Relaxed structures: Ga2SSe2

In Ga2SSe2, every Ga atom was replaced by Al or In. Each began in the structure of Ga2SSe2, and the atoms and the lattice relaxed within its symmetry.

Ga2SSe2 (Cm), relaxed in PBEsol (our DFT code):
{"group": "Cm", "cell": {"a": 12.566, "b": 3.751, "c": 5.453, "beta": 114.86}, "sites": [["Ga", "2a", 0.1637, 0, 0.1506], ["Ga", "2a", 0.3407, 0.5, 0.8404], ["S", "2a", 0.3373, 0, 0.0976], ["Se", "2a", 0.0012, 0, 0.7306], ["Se", "2a", 0.1571, 0.5, 0.4309]]}

Ga2SSe2 (Cm), relaxed in LDA (SIESTA):
{"group": "Cm", "cell": {"a": 12.42, "b": 3.723, "c": 5.364, "beta": 115.18}, "sites": [["Ga", "2a", 0.1643, 0, 0.1482], ["Ga", "2a", 0.3407, 0.5, 0.8422], ["S", "2a", 0.3429, 0, 0.1115], ["Se", "2a", 0.1525, 0.5, 0.4302], ["Se", "2a", 0.4996, 0.5, 0.7179]]}

Al2SSe2 (Cm), relaxed in PBEsol (our DFT code):
{"group": "Cm", "cell": {"a": 12.588, "b": 3.743, "c": 5.48, "beta": 115.02}, "sites": [["Al", "2a", 0.1634, 0, 0.1512], ["Al", "2a", 0.3414, 0.5, 0.844], ["S", "2a", 0.3327, 0, 0.0867], ["Se", "2a", 0.0009, 0, 0.7384], ["Se", "2a", 0.1616, 0.5, 0.4297]]}

Al2SSe2 (Cm), relaxed in LDA (SIESTA):
{"group": "Cm", "cell": {"a": 12.453, "b": 3.715, "c": 5.391, "beta": 115.29}, "sites": [["Al", "2a", 0.1583, 0, 0.1544], ["Al", "2a", 0.3366, 0.5, 0.8506], ["S", "2a", 0.1632, 0.5, 0.9024], ["Se", "2a", 0.0004, 0, 0.2722], ["Se", "2a", 0.3415, 0, 0.5704]]}

In2SSe2 (Cm), relaxed in r2SCAN (our DFT code):
{"group": "Cm", "cell": {"a": 13.589, "b": 4.047, "c": 5.786, "beta": 114.62}, "sites": [["In", "2a", 0.1614, 0, 0.1491], ["In", "2a", 0.3431, 0.5, 0.842], ["S", "2a", 0.3372, 0, 0.1011], ["Se", "2a", 0.001, 0, 0.7222], ["Se", "2a", 0.1573, 0.5, 0.4357]]}

In2SSe2 (Cm), relaxed in PBEsol (our DFT code):
{"group": "Cm", "cell": {"a": 13.342, "b": 4.002, "c": 5.678, "beta": 114.43}, "sites": [["In", "2a", 0.1617, 0, 0.149], ["In", "2a", 0.3426, 0.5, 0.8393], ["S", "2a", 0.3429, 0, 0.1135], ["Se", "2a", 0.0017, 0, 0.7098], ["Se", "2a", 0.1511, 0.5, 0.4383]]}

In2SSe2 (Cm), relaxed in LDA (SIESTA):
{"group": "Cm", "cell": {"a": 13.133, "b": 3.961, "c": 5.575, "beta": 114.93}, "sites": [["In", "2a", 0.1624, 0, 0.1462], ["In", "2a", 0.3426, 0.5, 0.8409], ["S", "2a", 0.3504, 0, 0.1321], ["Se", "2a", 0.1449, 0.5, 0.4374], ["Se", "2a", 0.4997, 0.5, 0.6934]]}

Al2SSe2 (Cm), held on the lattice of Ga2SSe2, relaxed in r2SCAN (our DFT code):
{"group": "Cm", "cell": {"a": 12.72, "b": 3.779, "c": 5.533, "beta": 114.98}, "sites": [["Al", "2a", 0.159, 0, 0.155], ["Al", "2a", 0.3364, 0.5, 0.8477], ["S", "2a", 0.1719, 0.5, 0.9244], ["Se", "2a", 0.3335, 0, 0.5724], ["Se", "2a", 0.4992, 0.5, 0.2505]]}

Al2SSe2 (Cm), held on the lattice of Ga2SSe2, relaxed in PBEsol (our DFT code):
{"group": "Cm", "cell": {"a": 12.566, "b": 3.751, "c": 5.453, "beta": 114.86}, "sites": [["Al", "2a", 0.1633, 0, 0.1512], ["Al", "2a", 0.3414, 0.5, 0.8441], ["S", "2a", 0.333, 0, 0.0875], ["Se", "2a", 0.001, 0, 0.737], ["Se", "2a", 0.1613, 0.5, 0.4302]]}

Al2SSe2 (Cm), held on the lattice of Ga2SSe2, relaxed in LDA (SIESTA):
{"group": "Cm", "cell": {"a": 12.419, "b": 3.723, "c": 5.365, "beta": 115.18}, "sites": [["Al", "2a", 0.1583, 0, 0.1542], ["Al", "2a", 0.3366, 0.5, 0.8505], ["S", "2a", 0.1628, 0.5, 0.9015], ["Se", "2a", 0.0003, 0, 0.2736], ["Se", "2a", 0.3419, 0, 0.5702]]}
